Relaxed structures: MnFe2Pd4Ni5

One point defect at a time was put into MnFe2Pd4Ni5: Ni-on-Fe antisite (next to 4 Ni and 8 Pd); Ni vacancy (next to 4 Fe and 8 Pd). The perfect cell has 48 atoms. Its lattice was held, and the atoms relaxed.

MnFe2Pd4Ni5 (P4mm), spin-polarized, relaxed in r2SCAN:
{"group": "P4mm", "cell": {"a": 3.746, "c": 10.784}, "sites": [["Fe", "1b", 0.5, 0.5, 0.3328], ["Fe", "1b", 0.5, 0.5, 0.9842], ["Mn", "1b", 0.5, 0.5, 0.6815], ["Ni", "1a", 0, 0, 0.3311], ["Ni", "1a", 0, 0, 0.6806], ["Ni", "1a", 0, 0, 0.9881], ["Ni", "2c", 0, 0.5, 0.8383], ["Pd", "2c", 0, 0.5, 0.1591], ["Pd", "2c", 0, 0.5, 0.5035]]}

A neutral Ni-on-Fe antisite (next to 4 Ni and 8 Pd) in MnFe2Pd4Ni5 (P4mm), 48-atom cell, spin-polarized, relaxed in PBEsol:
{"group": "I4mm", "cell": {"a": 7.423, "c": 21.384}, "sites": [["Fe", "2a", 0, 0, 0.0083], ["Fe", "2a", 0, 0, 0.5082], ["Fe", "2a", 0, 0, 0.8336], ["Fe", "4b", 0, 0.5, 0.0075], ["Fe", "4b", 0, 0.5, 0.3336], ["Mn", "2a", 0, 0, 0.159], ["Mn", "2a", 0, 0, 0.659], ["Mn", "4b", 0, 0.5, 0.1596], ["Ni", "2a", 0, 0, 0.3342], ["Ni", "8c", 0.2491, 0.2491, 0.8341], ["Ni", "8c", 0.2497, 0.2497, 0.1595], ["Ni", "8c", 0.2499, 0.2499, 0.5065], ["Ni", "8d", 0, 0.2501, 0.5815], ["Ni", "8d", 0, 0.2504, 0.0812], ["Pd", "8d", 0, 0.2495, 0.2479], ["Pd", "8d", 0, 0.2497, 0.4203], ["Pd", "8d", 0, 0.25, 0.9204], ["Pd", "8d", 0, 0.2501, 0.7477]]}

A neutral Ni-on-Fe antisite (next to 4 Ni and 8 Pd) in MnFe2Pd4Ni5 (P4mm), 48-atom cell, spin-polarized, relaxed in r2SCAN:
{"group": "I4mm", "cell": {"a": 7.492, "c": 21.568}, "sites": [["Fe", "2a", 0, 0, 0.0078], ["Fe", "2a", 0, 0, 0.5079], ["Fe", "2a", 0, 0, 0.8336], ["Fe", "4b", 0, 0.5, 0.0074], ["Fe", "4b", 0, 0.5, 0.3336], ["Mn", "2a", 0, 0, 0.1592], ["Mn", "2a", 0, 0, 0.6593], ["Mn", "4b", 0, 0.5, 0.1597], ["Ni", "2a", 0, 0, 0.3341], ["Ni", "8c", 0.2489, 0.2489, 0.8345], ["Ni", "8c", 0.2496, 0.2496, 0.1597], ["Ni", "8c", 0.2497, 0.2497, 0.5059], ["Ni", "8d", 0, 0.2502, 0.581], ["Ni", "8d", 0, 0.2503, 0.0807], ["Pd", "8d", 0, 0.2492, 0.2486], ["Pd", "8d", 0, 0.2495, 0.4202], ["Pd", "8d", 0, 0.2502, 0.9205], ["Pd", "8d", 0, 0.2503, 0.7482]]}

A neutral Ni vacancy (next to 4 Fe and 8 Pd) in MnFe2Pd4Ni5 (P4mm), 48-atom cell, spin-polarized, relaxed in PBEsol:
{"group": "I4mm", "cell": {"a": 7.423, "c": 21.384}, "sites": [["Fe", "8c", 0.2486, 0.2486, 0.0837], ["Fe", "8c", 0.2493, 0.2493, 0.7579], ["Mn", "8c", 0.2491, 0.2491, 0.4094], ["Ni", "2a", 0, 0, 0.0842], ["Ni", "2a", 0, 0, 0.2566], ["Ni", "2a", 0, 0, 0.4106], ["Ni", "2a", 0, 0, 0.7555], ["Ni", "2a", 0, 0, 0.9095], ["Ni", "4b", 0, 0.5, 0.0841], ["Ni", "4b", 0, 0.5, 0.2561], ["Ni", "4b", 0, 0.5, 0.4099], ["Ni", "8d", 0, 0.2501, 0.8313], ["Ni", "8d", 0, 0.2502, 0.3312], ["Pd", "8d", 0, 0.2481, 0.4994], ["Pd", "8d", 0, 0.2485, 0.6688], ["Pd", "8d", 0, 0.2505, 0.1705], ["Pd", "8d", 0, 0.2505, 0.9976]]}

A neutral Ni vacancy (next to 4 Fe and 8 Pd) in MnFe2Pd4Ni5 (P4mm), 48-atom cell, spin-polarized, relaxed in r2SCAN:
{"group": "I4mm", "cell": {"a": 7.492, "c": 21.568}, "sites": [["Fe", "8c", 0.2487, 0.2487, 0.0837], ["Fe", "8c", 0.2494, 0.2494, 0.7575], ["Mn", "8c", 0.2492, 0.2492, 0.4096], ["Ni", "2a", 0, 0, 0.0845], ["Ni", "2a", 0, 0, 0.256], ["Ni", "2a", 0, 0, 0.4108], ["Ni", "2a", 0, 0, 0.7549], ["Ni", "2a", 0, 0, 0.9097], ["Ni", "4b", 0, 0.5, 0.0844], ["Ni", "4b", 0, 0.5, 0.2554], ["Ni", "4b", 0, 0.5, 0.4102], ["Ni", "8d", 0, 0.2501, 0.8308], ["Ni", "8d", 0, 0.2503, 0.3308], ["Pd", "8d", 0, 0.248, 0.4998], ["Pd", "8d", 0, 0.2486, 0.6691], ["Pd", "8d", 0, 0.2503, 0.1704], ["Pd", "8d", 0, 0.2505, 0.9982]]}
